Relaxed structures: Nb3Au2

In Nb3Au2, one Au atom in 10 was replaced by Ca or Y. All runs used one cell of 25 atoms, in which the atoms and the lattice relaxed.

Ca substituting for Au in Nb3Au2 (I4/mmm), 1 in 10, relaxed in r2SCAN:
{"group": "I4", "cell": {"a": 7.608, "c": 15.602}, "sites": [["Au", "2a", 0, 0, 0.999], ["Au", "8c", 0.0994, 0.3195, 0.5031], ["Au", "8c", 0.115, 0.2997, 0.8972], ["Ca", "2a", 0, 0, 0.4146], ["Nb", "2a", 0, 0, 0.2003], ["Nb", "2a", 0, 0, 0.6117], ["Nb", "2a", 0, 0, 0.8004], ["Nb", "8c", 0.0976, 0.3014, 0.6993], ["Nb", "8c", 0.1019, 0.3092, 0.2941], ["Nb", "8c", 0.1106, 0.295, 0.0998]]}

Ca substituting for Au in Nb3Au2 (I4/mmm), 1 in 10, relaxed in PBEsol:
{"group": "I4", "cell": {"a": 7.55, "c": 15.435}, "sites": [["Au", "2a", 0, 0, 0.5986], ["Au", "8c", 0.0992, 0.3193, 0.1028], ["Au", "8c", 0.1138, 0.2991, 0.4976], ["Ca", "2a", 0, 0, 0.0136], ["Nb", "2a", 0, 0, 0.2107], ["Nb", "2a", 0, 0, 0.4003], ["Nb", "2a", 0, 0, 0.8002], ["Nb", "8c", 0.0974, 0.3014, 0.2994], ["Nb", "8c", 0.1015, 0.3091, 0.8944], ["Nb", "8c", 0.1103, 0.2948, 0.6999]]}

Ca substituting for Au in Nb3Au2 (I4/mmm), 1 in 10, relaxed in r2SCAN+SOC:
{"group": "I4", "cell": {"a": 7.609, "c": 15.537}, "sites": [["Au", "2a", 0, 0, 0.599], ["Au", "8c", 0.0993, 0.3201, 0.1028], ["Au", "8c", 0.1156, 0.2993, 0.4974], ["Ca", "2a", 0, 0, 0.0148], ["Nb", "2a", 0, 0, 0.2114], ["Nb", "2a", 0, 0, 0.4013], ["Nb", "2a", 0, 0, 0.8002], ["Nb", "8c", 0.0975, 0.3014, 0.2994], ["Nb", "8c", 0.1014, 0.3093, 0.8948], ["Nb", "8c", 0.1109, 0.2952, 0.699]]}

Ca substituting for Au in Nb3Au2 (I4/mmm), 1 in 10, relaxed in HSE06:
{"group": "I4", "cell": {"a": 7.578, "c": 15.606}, "sites": [["Au", "2a", 0, 0, 0.5998], ["Au", "8c", 0.0998, 0.3198, 0.1031], ["Au", "8c", 0.1135, 0.2987, 0.497], ["Ca", "2a", 0, 0, 0.0144], ["Nb", "2a", 0, 0, 0.2123], ["Nb", "2a", 0, 0, 0.3995], ["Nb", "2a", 0, 0, 0.8006], ["Nb", "8c", 0.0978, 0.3014, 0.2993], ["Nb", "8c", 0.1017, 0.309, 0.8933], ["Nb", "8c", 0.1108, 0.2956, 0.7006]]}

Y substituting for Au in Nb3Au2 (I4/mmm), 1 in 10, relaxed in r2SCAN:
{"group": "I4", "cell": {"a": 7.62, "c": 15.577}, "sites": [["Au", "2a", 0, 0, 0.5992], ["Au", "8c", 0.0984, 0.3208, 0.1032], ["Au", "8c", 0.1149, 0.2985, 0.4974], ["Nb", "2a", 0, 0, 0.2107], ["Nb", "2a", 0, 0, 0.4], ["Nb", "2a", 0, 0, 0.801], ["Nb", "8c", 0.0968, 0.3017, 0.2994], ["Nb", "8c", 0.1026, 0.3108, 0.8942], ["Nb", "8c", 0.112, 0.2944, 0.7001], ["Y", "2a", 0, 0, 0.012]]}

Y substituting for Au in Nb3Au2 (I4/mmm), 1 in 10, relaxed in PBEsol:
{"group": "I4", "cell": {"a": 7.557, "c": 15.425}, "sites": [["Au", "2a", 0, 0, 0.5987], ["Au", "8c", 0.0983, 0.3208, 0.103], ["Au", "8c", 0.1139, 0.298, 0.4977], ["Nb", "2a", 0, 0, 0.2095], ["Nb", "2a", 0, 0, 0.3998], ["Nb", "2a", 0, 0, 0.8006], ["Nb", "8c", 0.0967, 0.3017, 0.2995], ["Nb", "8c", 0.1018, 0.3099, 0.8947], ["Nb", "8c", 0.1115, 0.2941, 0.7001], ["Y", "2a", 0, 0, 0.0115]]}

Y substituting for Au in Nb3Au2 (I4/mmm), 1 in 10, relaxed in r2SCAN+SOC:
{"group": "I4", "cell": {"a": 7.621, "c": 15.514}, "sites": [["Au", "2a", 0, 0, 0.5993], ["Au", "8c", 0.0981, 0.3214, 0.1029], ["Au", "8c", 0.1156, 0.2982, 0.4977], ["Nb", "2a", 0, 0, 0.2103], ["Nb", "2a", 0, 0, 0.4009], ["Nb", "2a", 0, 0, 0.8012], ["Nb", "8c", 0.0968, 0.3017, 0.2993], ["Nb", "8c", 0.1022, 0.3111, 0.8949], ["Nb", "8c", 0.1122, 0.2945, 0.6992], ["Y", "2a", 0, 0, 0.0122]]}

Y substituting for Au in Nb3Au2 (I4/mmm), 1 in 10, relaxed in HSE06:
{"group": "I4", "cell": {"a": 7.59, "c": 15.576}, "sites": [["Au", "2a", 0, 0, 0.6002], ["Au", "8c", 0.0987, 0.3207, 0.1032], ["Au", "8c", 0.1138, 0.2979, 0.4974], ["Nb", "2a", 0, 0, 0.2116], ["Nb", "2a", 0, 0, 0.3991], ["Nb", "2a", 0, 0, 0.8018], ["Nb", "8c", 0.0971, 0.3018, 0.2993], ["Nb", "8c", 0.1027, 0.3112, 0.8933], ["Nb", "8c", 0.1122, 0.2952, 0.7008], ["Y", "2a", 0, 0, 0.0117]]}
